Computed properties of BaPbO2 (R-3m)

BaPbO2 was built from BaHgO2 (R-3m) by replacing Hg by Pb.

PBEsol: plane-wave DFT (our DFT code), gave the structure
MACE-MPA-0: machine-learned potential, relaxed for itself
r2SCAN+rVV10: meta-GGA DFT (our DFT code), relaxed for itself

Computing times, on virtual CPUs of a shared Intel Xeon (Granite Rapids) server
Method | k-points | One run
PBEsol (our DFT code) | 10×10×10 | 15 s on 1 CPU
r2SCAN+rVV10 (our DFT code) | 10×10×10 | 58 s on 1 CPU
HSE06 (our DFT code) | 6×6×6 | 3.2 min on 1 CPU
MACE-MPA-0 | n/a | under 1 s on 1 CPU
One run is the wall time to compute the 4-atom cell from scratch, at fixed geometry with those k-points, plus any analysis of its bands, orbitals and charges, which differs between methods.

A machine-learned potential finds that this structure, once disturbed, distorts and gains at least 317 meV per atom.

The crystal is trigonal (R-3m). Its primitive cell in POSCAR format:
BaPbO2
1.0
1.9501 3.3776 0
-1.9501 3.3776 0
0 -2.2517 7.1325
O Ba Pb
2 1 1
Direct
0.898 0.898 0.6941
0.102 0.102 0.3059
0.5 0.5 0.5
0 0 0

Ba has 6 O at 2.64 Å.

Formation energy (eV/atom): PBEsol gives −1.493, MACE-MPA-0 gives −1.556, r2SCAN+rVV10 gives −1.615
Volume per atom (Å³): PBEsol gives 23.49, MACE-MPA-0 gives 24.60, r2SCAN+rVV10 gives 23.66
Bulk modulus (GPa): PBEsol gives 46, MACE-MPA-0 gives 39, r2SCAN+rVV10 gives 45
Shear modulus (GPa): PBEsol gives 16, MACE-MPA-0 gives 8, r2SCAN+rVV10 gives 15
Debye temperature from elasticity (K): PBEsol gives 180, MACE-MPA-0 gives 134, r2SCAN+rVV10 gives 176
Highest TO phonon at Γ (cm⁻¹): PBEsol gives 496, MACE-MPA-0 gives 487, r2SCAN+rVV10 gives 512

It has no band gap in PBEsol. In VASP, PBEsol gives a volume per atom of 24.04 Å³.

At 0 K, PBEsol finds it unstable, with imaginary vibration at the zone centre (down to 124i cm⁻¹).